Relaxed structures: Ti2CrSi6

Films of Ti2CrSi6 with (001) faces were cut to different thicknesses. Each has the bulk's composition, and bare surfaces. Indices refer to the conventional cell of the ordered crystal (C222). On the hexagonal axes of the simpler crystal in which Ti and Cr aren't told apart, (001) is of the type {0001}. The in-plane lattice was held at the bulk's, and all atoms relaxed.

Ti2CrSi6 (C222), relaxed in PBE (VASP):
{"group": "C222", "cell": {"a": 4.624, "b": 8.097, "c": 6.445}, "sites": [["Cr", "2b", 0, 0.5, 0], ["Si", "4g", 0, 0.1666, 0], ["Si", "8l", 0.2421, 0.0782, 0.6729], ["Ti", "4k", 0.25, 0.25, 0.3357]]}

The (001) surface of Ti2CrSi6 (C222), 6.4 Å film, relaxed in PBE (VASP) (doubtful):
9
Lattice="4.6621 0 0 -2.2935 4.0156 0 0 0 17.3277" pbc="T T F"
Ti 1.184 2.008 6.47
Si 3.496 0.717 6.568
Si -1.128 3.299 6.568
Si 1.165 0.665 8.664
Cr -1.147 2.008 8.664
Si 1.204 3.35 8.664
Si -0.025 1.369 10.76
Si 2.394 2.647 10.76
Ti 2.331 0 10.857

The (001) surface of Ti2CrSi6 (C222), 12.9 Å film, relaxed in PBE (VASP) (doubtful):
18
Lattice="4.6621 0 0 -2.2935 4.0156 0 0 0 23.7729" pbc="T T F"
Ti 1.184 2.008 6.452
Si 3.5 0.723 6.581
Si -1.131 3.293 6.581
Si 1.155 0.688 8.646
Si 1.214 3.328 8.646
Cr -1.147 2.008 8.699
Ti 2.331 0 10.812
Si -0.001 1.286 10.78
Si 2.37 2.73 10.78
Si 3.555 0.654 12.993
Ti 1.184 2.008 12.961
Si -1.187 3.361 12.993
Si 1.179 0.646 15.127
Cr -1.147 2.008 15.074
Si 1.189 3.37 15.127
Si -0.032 1.368 17.192
Si 2.401 2.647 17.192
Ti 2.331 0 17.321

The (001) surface of Ti2CrSi6 (C222), 19.3 Å film, relaxed in PBE (VASP) (doubtful):
27
Lattice="4.6621 0 0 -2.2935 4.0156 0 0 0 30.2182" pbc="T T F"
Ti 1.184 2.008 6.451
Si 3.499 0.722 6.582
Si -1.131 3.294 6.582
Si 1.156 0.69 8.646
Si 1.213 3.326 8.646
Cr -1.147 2.008 8.7
Ti 2.331 0 10.811
Si -0.002 1.283 10.779
Si 2.37 2.733 10.779
Ti 1.184 2.008 12.945
Si 3.553 0.658 13
Si -1.184 3.358 13
Si 1.168 0.667 15.109
Cr -1.147 2.008 15.109
Si 1.201 3.349 15.109
Si -0.003 1.29 17.218
Si 2.372 2.726 17.218
Ti 2.331 0 17.273
Si 3.558 0.653 19.439
Ti 1.184 2.008 19.407
Si -1.19 3.362 19.439
Cr -1.147 2.008 21.518
Si 1.181 0.645 21.572
Si 1.188 3.371 21.572
Si -0.031 1.368 23.637
Si 2.399 2.647 23.637
Ti 2.331 0 23.768
